Computed properties of AuInCr4S8 (F-43m)

The starting structure is that of CdCr2S4 (Fd-3m), with Cd replaced by equal parts of Au and In in one ordered arrangement.

PBEsol: plane-wave DFT, gave the structure
r2SCAN: meta-GGA DFT, at the PBEsol geometry

Computing times, on virtual CPUs of a shared Intel Xeon (Granite Rapids) server
Method | k-points | One run
PBEsol | 6×6×6 | 3 min on 1 CPU
r2SCAN | 6×6×6 | 2.6 min on 2 CPUs
HSE06 | 3×3×3 | 4.4 min on 2 CPUs
One run is the wall time to compute the 14-atom cell from scratch, at fixed geometry with those k-points, plus any analysis of its bands, orbitals and charges, which differs between methods.

The density of states is a broadened average over interpolated bands, and can be 20% or more from the value at the Fermi level itself. The formation energy's elemental references include the S8 molecule. The spins were started parallel.

Band gap (eV): PBEsol gives 0.00, r2SCAN gives 0.17
Formation energy (eV/atom): PBEsol gives −0.643
Spin moment per atom (μB): PBEsol gives 0.85, r2SCAN gives 0.86
Volume per atom (Å³): PBEsol gives 18.29
Density of states within 0.4 eV of E_F (states/eV per atom): PBEsol gives 0.12

It has no band gap in PBEsol, and the states at the Fermi level are mainly Cr d and S p.

The crystal is cubic (F-43m). Its primitive cell in extended XYZ format, in Å:
14
Lattice="0 5.0403 5.0403 5.0403 0 5.0403 5.0403 5.0403 0" pbc="T T T"
S 3.622 6.458 3.622
S 3.92 3.92 1.12
S 1.12 1.12 1.12
S 1.12 3.92 3.92
S 6.458 6.458 6.458
S 6.458 3.622 3.622
S 3.92 1.12 3.92
S 3.622 3.622 6.458
Cr 8.856 8.856 8.856
Cr 8.856 6.264 6.264
Cr 6.264 6.264 8.856
Cr 6.264 8.856 6.264
In 5.04 5.04 5.04
Au 2.52 2.52 2.52